Relaxed structures: Sc2InN3

In Sc2InN3, every In atom was replaced by Al, Ga or Y. Each began in the structure of Sc2InN3, and the atoms and the lattice relaxed within its symmetry.

Sc2YN3 (I4/mmm), held on the lattice of Sc2InN3, relaxed in LDA (CP2K):
{"group": "I4/mmm", "cell": {"a": 3.178, "c": 13.567}, "sites": [["N", "2a", 0, 0, 0], ["N", "4e", 0, 0, 0.328], ["Sc", "4e", 0, 0, 0.1705], ["Y", "2b", 0, 0, 0.5]]}
